Crystal record: CsNaAu2F8 (Imm2)

CsNaAu2F8 was built from CsAuF4 (Immm) by replacing 50% of the Cs by Rb in an ordered pattern, then replacing Rb by Na.

Method
We optimised the atoms and lattice with plane-wave PBEsol in our DFT code, keeping the symmetry. We then ran the hybrid HSE06 (VASP) on the result.

Computing times, on virtual CPUs of a shared AMD EPYC server
Method | k-points | One run
PBEsol (our DFT code) | 6×6×6 | 69 s on 1 CPU
r2SCAN (our DFT code) | 6×6×6 | 65 s on 1 CPU
HSE06 (VASP) | 3×3×3 | not given
One run is the wall time to compute the 12-atom cell from scratch, at fixed geometry with those k-points, plus any analysis of its bands, orbitals and charges, which differs between methods.

A machine-learned potential finds that this structure, once disturbed, distorts and gains at least 40 meV per atom. A review of the runs doubts the band gap and volume per atom from r2SCAN (our DFT code), as this method may have relaxed the cell to another structure than the given one.

Properties
Property | Method and value
Band gap (eV) | PBEsol gives 2.59, HSE06 gives 4.66
Formation energy (eV/atom) | PBEsol gives −1.691
Volume per atom (Å³) | PBEsol gives 17.34
Harmonic-mean hole mass (m_e) | PBEsol gives 3.55

In PBEsol the gap is nearly direct; the valence edge is mainly F p and Au d; the conduction edge is mainly Au d and F p. r2SCAN in our DFT code disagrees on the harmonic-mean hole mass, giving 2.36 m_e. The hybrid HSE06 in our DFT code has no result, as it relaxes the crystal to another structure. The hybrid HISS+SOC in our DFT code has no result, as it relaxes the crystal to another structure.

Stability
At 0 K, PBEsol finds it unstable, with imaginary vibration at the zone centre (down to 71i cm⁻¹).

Structure
The crystal is orthorhombic (Imm2). Its primitive cell in POSCAR format:
CsNaAu2F8
1.0
-2.7823 3.1664 5.9057
2.7823 -3.1664 5.9057
2.7823 3.1664 -5.9057
F Na Cs Au
8 1 1 2
Direct
0.2124 0.0164 0.1961
0.8203 0.0164 0.8039
0.3472 0.8472 0.5
0.6736 0.1736 0.5
0.6505 0.37 0.2805
0.3124 0.6023 0.7102
0.0895 0.37 0.7195
0.8921 0.6023 0.2898
0.2211 0.2211 0
0.7842 0.7842 0
0.9852 0.4852 0.5
0.5114 0.0114 0.5